Relaxed structures: C4H16B5NO11

Biaxial strain was applied to C4H16B5NO11 in the (001) plane. Positive strain is tensile. The atoms and the rest of the lattice relaxed, so that the only stress is the imposed one.

C4H16B5NO11 (P1), -1.5% biaxial strain in the (001) plane, relaxed in r2SCAN+D3(BJ):
74
Lattice="3.9822 -7.7221 0.0402 9.2563 -0.0046 0.0701 2.716 -1.3274 9.3127" pbc="T T T"
N 5.941 -5.695 0.082
H 8.497 -5.613 0.137
H 5.031 -5.211 0.206
B 11.832 -5.509 0.278
H 11.411 -7.437 0.424
B 3.231 -3.109 0.41
O 3.492 -4.542 0.527
O 12.119 -6.789 0.607
B 5.247 -1.643 0.583
H 8.017 -7.223 0.657
C 8.11 -6.184 0.981
H 7.256 -3.57 1.123
C 6.723 -5.664 1.362
O 2.933 -2.572 1.752
C 6.786 -4.232 1.856
O 5.007 -1.412 1.92
H 5.929 -7.582 1.99
O 9.027 -6.147 2.048
H 5.782 -3.873 2.073
H 9.361 -5.234 2.171
C 6.012 -6.559 2.364
H 10.85 -3.313 2.425
B 3.856 -1.904 2.498
H 5.007 -6.192 2.57
H 7.361 -4.182 2.778
O 10.066 -3.792 2.796
H 7.209 -1.08 3.179
H 6.562 -6.571 3.304
H 11.618 -6.28 3.397
H 9.289 -6.937 3.558
O 3.688 -1.681 3.828
B 9.888 -3.538 4.122
H 2.844 -2.073 4.172
C 7.27 -1.138 4.265
N 9.374 -7.28 4.537
C 11.668 -6.395 4.48
H 8.78 -8.121 4.593
H 6.661 -1.981 4.6
H 8.307 -1.304 4.55
H 12.701 -6.584 4.769
O 8.838 -4.177 4.755
O 10.708 -2.7 4.801
C 10.804 -7.558 4.939
H 11.365 -5.461 4.955
H 8.999 -6.56 5.159
O 5.559 -6.254 5.967
O 14.133 -8.503 6.134
B 8.552 -3.839 6.066
H 6.285 -5.635 6.178
B 10.436 -2.192 6.166
B 5.804 -7.542 6.307
C 10.785 -7.671 6.464
O 7.485 -4.454 6.64
O 9.3 -2.925 6.742
H 10.195 -8.539 6.765
H 11.811 -7.799 6.818
O 7.022 -7.88 6.909
O 10.178 -6.517 7.043
O 11.623 -2.457 7.005
H 10.901 -5.89 7.281
B 3.232 -1.461 7.277
H 11.938 -3.954 7.537
H 7.343 -4.17 7.575
O 12.072 -4.896 7.819
O 4.345 -1.706 8.028
H 4.486 -2.639 8.319
H 9.133 -2.587 8.365
B 13.195 -5.179 8.535
H 9.175 -6.616 8.596
O 4.804 -4.19 8.838
O 13.393 -6.488 8.913
H 8.467 -7.995 9.099
O 7.131 -3.77 9.168
O 9.046 -2.38 9.328

C4H16B5NO11 (P1), -1.5% biaxial strain in the (001) plane, relaxed in r2SCAN+rVV10:
74
Lattice="3.9495 -7.6586 0.0603 9.2451 0.0288 0.079 2.7168 -1.3289 9.2923" pbc="T T T"
N 5.918 -5.636 0.098
H 8.469 -5.527 0.149
H 5.005 -5.158 0.229
B 11.806 -5.45 0.308
B 3.217 -3.078 0.427
H 11.387 -7.378 0.457
H 8.009 -7.153 0.638
O 12.098 -6.729 0.635
O 3.471 -4.511 0.555
B 5.243 -1.622 0.607
C 8.092 -6.119 0.985
H 7.214 -3.515 1.178
C 6.701 -5.618 1.377
O 2.915 -2.535 1.765
C 6.748 -4.194 1.898
O 4.998 -1.391 1.943
H 5.921 -7.558 1.968
O 9.014 -6.086 2.049
H 5.738 -3.849 2.119
H 9.346 -5.171 2.174
C 6.001 -6.541 2.364
H 10.819 -3.242 2.426
B 3.845 -1.882 2.517
H 4.993 -6.184 2.58
H 7.32 -4.156 2.824
O 10.031 -3.725 2.787
H 7.225 -1.045 3.153
H 6.554 -6.569 3.303
H 11.571 -6.18 3.403
H 9.247 -6.867 3.567
O 3.679 -1.67 3.849
B 9.856 -3.482 4.116
H 2.831 -2.063 4.185
C 7.277 -1.111 4.24
N 9.337 -7.203 4.549
C 11.627 -6.304 4.487
H 8.314 -1.276 4.533
H 8.748 -8.048 4.614
H 6.667 -1.959 4.565
H 12.664 -6.491 4.769
O 8.808 -4.122 4.751
O 10.678 -2.65 4.8
C 10.77 -7.474 4.944
H 11.324 -5.374 4.972
H 8.962 -6.482 5.171
O 5.505 -6.177 5.978
B 8.524 -3.791 6.065
O 14.072 -8.394 6.159
H 6.237 -5.561 6.181
B 10.409 -2.147 6.168
B 5.756 -7.466 6.315
C 10.755 -7.589 6.469
O 7.457 -4.404 6.638
O 9.275 -2.881 6.744
H 10.169 -8.463 6.77
H 11.783 -7.713 6.822
O 6.978 -7.804 6.912
O 10.138 -6.434 7.043
O 11.597 -2.409 7.005
H 10.863 -5.809 7.287
B 3.227 -1.45 7.255
H 11.914 -3.898 7.54
H 7.32 -4.127 7.578
O 12.048 -4.841 7.826
O 4.35 -1.698 7.989
H 4.488 -2.631 8.289
H 9.129 -2.568 8.365
B 13.174 -5.123 8.537
H 9.152 -6.548 8.594
O 4.796 -4.166 8.829
O 13.371 -6.432 8.915
H 8.451 -7.935 9.082
O 7.122 -3.746 9.169
O 9.048 -2.368 9.331

C4H16B5NO11 (P1), +0.75% biaxial strain in the (001) plane, relaxed in r2SCAN+rVV10:
74
Lattice="4.0397 -7.8335 0.0536 9.4561 0.0298 -0.0154 2.6813 -1.3968 9.1038" pbc="T T T"
O 6.354 -1.002 0.002
H 8.637 -5.678 0.053
H 5.135 -5.296 0.148
B 12.059 -5.521 0.171
B 3.316 -3.175 0.349
H 11.572 -7.431 0.355
O 3.576 -4.615 0.417
O 12.316 -6.814 0.489
B 5.285 -1.637 0.548
H 8.124 -7.282 0.575
C 8.239 -6.244 0.898
H 7.398 -3.616 0.96
C 6.863 -5.696 1.286
C 6.943 -4.247 1.73
O 3.007 -2.683 1.706
O 5.006 -1.399 1.878
H 6.08 -7.596 1.988
O 9.161 -6.222 1.962
H 9.555 -5.329 2.046
H 5.946 -3.871 1.961
C 6.172 -6.561 2.328
H 11.106 -3.399 2.266
B 3.874 -1.943 2.449
H 5.171 -6.182 2.544
H 7.542 -4.174 2.637
O 10.319 -3.882 2.624
H 7.268 -1.173 3.077
H 11.756 -6.487 3.218
H 6.741 -6.548 3.258
H 9.412 -7.077 3.434
O 3.667 -1.689 3.769
B 10.096 -3.595 3.937
H 2.826 -2.095 4.099
C 7.317 -1.199 4.166
C 11.811 -6.57 4.306
N 9.501 -7.411 4.418
H 8.89 -8.238 4.501
H 6.685 -2.019 4.523
H 8.348 -1.381 4.468
H 12.844 -6.768 4.595
O 9.055 -4.257 4.56
O 10.862 -2.704 4.613
C 10.931 -7.702 4.811
H 11.524 -5.616 4.753
H 9.148 -6.671 5.031
O 5.598 -6.429 5.9
B 8.729 -3.925 5.863
O 14.335 -8.641 5.993
B 10.575 -2.225 5.985
H 6.355 -5.835 6.055
B 5.837 -7.732 6.205
C 10.926 -7.759 6.339
O 7.676 -4.584 6.418
O 9.434 -2.972 6.54
H 10.334 -8.615 6.679
O 7.079 -8.092 6.738
H 11.955 -7.877 6.692
O 11.767 -2.502 6.818
O 10.325 -6.578 6.871
H 11.049 -5.947 7.104
B 3.222 -1.559 7.11
H 7.489 -4.295 7.344
H 12.09 -4 7.326
O 12.227 -4.943 7.608
O 4.364 -1.805 7.817
H 4.516 -2.741 8.1
H 9.17 -2.618 8.151
H 9.242 -6.746 8.322
B 13.378 -5.236 8.276
O 4.846 -4.304 8.581
O 13.543 -6.538 8.696
H 8.567 -8.142 8.851
O 7.18 -3.883 8.923
N 8.736 -7.161 9.128
